Monoclinic InGaAl8P10 from first principles

InGaAl8P10 was modelled from GaAl4P5 (R3m; itself made from AlP by substitution) by replacing 50% of the Ga by In in an ordered pattern.

How was it computed?
PBE: plane-wave DFT (VASP), gave the structure
HSE06@PBE: hybrid DFT (GPAW), at the PBE geometry
PET-OMat-S: machine-learned potential, relaxed for itself

Computing times, on virtual CPUs of a shared server
Method | k-points | One run
PBE (VASP) | 5×3×1 | not given
r2SCAN (VASP) | 5×3×1 | not given
HSE06@PBE (GPAW) | 3×2×1 | 58 s on 4 CPUs
PET-OMat-S | n/a | under 1 s on 1 CPU
One run is the wall time to compute the 20-atom cell from scratch, at fixed geometry with those k-points, plus any analysis of its bands, orbitals and charges, which differs between methods.

The formation energy's elemental references include orthorhombic P.

Where are the atoms?
The crystal is monoclinic (Pm). Its primitive cell in POSCAR format:
InGaAl8P10
1.0
1.9644 -3.4024 0
-5.8852 -3.3978 0.0013
-1.959 -1.131 -15.9993
Al P In Ga
8 10 1 1
Direct
0.5 0.498 0.9952
0 0.0033 0.9981
0.5 0.7017 0.4052
0 0.1969 0.4023
0.5 0.2994 0.5996
0 0.8 0.6028
0 0.4 0.7974
0.5 0.9009 0.8003
0 0.6525 0.0398
0.5 0.1499 0.0496
0.5 0.7628 0.2576
0 0.2339 0.2536
0.5 0.3498 0.45
0 0.8497 0.4543
0 0.4493 0.6486
0.5 0.9508 0.6512
0.5 0.5493 0.8462
0 0.0524 0.8489
0 0.5997 0.199
0.5 0.0998 0.2003

What does the calculation predict?
Method | Band gap (eV) | Formation energy (eV/atom) | Volume per atom (Å³) | Bulk modulus (GPa)
PBE | 1.35 | −0.558 | 21.36 | n/a
HSE06@PBE | 2.08 | n/a | n/a | n/a
PET-OMat-S | n/a | −0.560 | 21.38 | 79

In PBE the gap is nearly direct in this ordered cell; the valence edge is mainly P p; the conduction edge is mainly Al p and P s.

What is known of its stability?
At 0 K, PET-OMat-S finds no imaginary vibration in a supercell of 80 atoms.